Computed properties of In4AlN5 (Cm)

The starting structure is that of InN (F-43m), with 1/5 of the In replaced by Al in one ordered arrangement.

Structure relaxed by r2SCAN in the program VASP. Also run on that structure: the hybrid HSE06 (VASP). Relaxed separately: PBEsol (VASP).

Computing times, on virtual CPUs of a shared Intel Xeon server
Method | k-points | One run
r2SCAN (VASP) | 8×8×8 | not given
r2SCAN (GPAW) | 8×8×8 | 39 min on 8 CPUs
PBEsol (VASP) | 8×8×8 | not given
MS0 (VASP) | 8×8×8 | not given
HSE06 (VASP) | 5×5×5 | not given
One run is the wall time to compute the 10-atom cell from scratch, at fixed geometry with those k-points, plus any analysis of its bands, orbitals and charges, which differs between methods.

data_In4AlN5
_symmetry_space_group_name_H-M 'Cm'
_symmetry_Int_Tables_number 8
_cell_length_a 11.428
_cell_length_b 3.431
_cell_length_c 8.456
_cell_angle_alpha 90
_cell_angle_beta 119.44
_cell_angle_gamma 90
loop_
_atom_site_label
_atom_site_fract_x
_atom_site_fract_y
_atom_site_fract_z
N1 0.9781 0 0.2425
N2 0.2199 0 0.0824
N3 0.4051 0 0.8461
N4 0.6032 0 0.6549
N5 0.7918 0 0.4201
Al1 0.7997 0 0.2015
In1 0.0076 0 0.0074
In2 0.2068 0 0.8153
In3 0.395 0 0.5859
In4 0.5927 0 0.394

Band gap (eV): r2SCAN gives 0.46, HSE06 gives 1.11, PBEsol gives 0.10
Formation energy (eV/atom): r2SCAN gives −0.390, PBEsol gives −0.285
Volume per atom (Å³): r2SCAN gives 14.44, PBEsol gives 14.35
Harmonic-mean electron mass (m_e): r2SCAN gives 0.071
Harmonic-mean hole mass (m_e): r2SCAN gives 0.17

In r2SCAN the gap is direct; the valence edge is mainly N p; the conduction edge is mainly N s and In s. In GPAW, r2SCAN gives a formation energy of −0.348 eV/atom. The tight-binding model GFN1-xTB disagrees on the volume per atom, giving 16.24 Å³.

At 0 K, the machine-learned potential PET-OMat-S+D3(BJ) finds no imaginary vibration in a supercell of 80 atoms.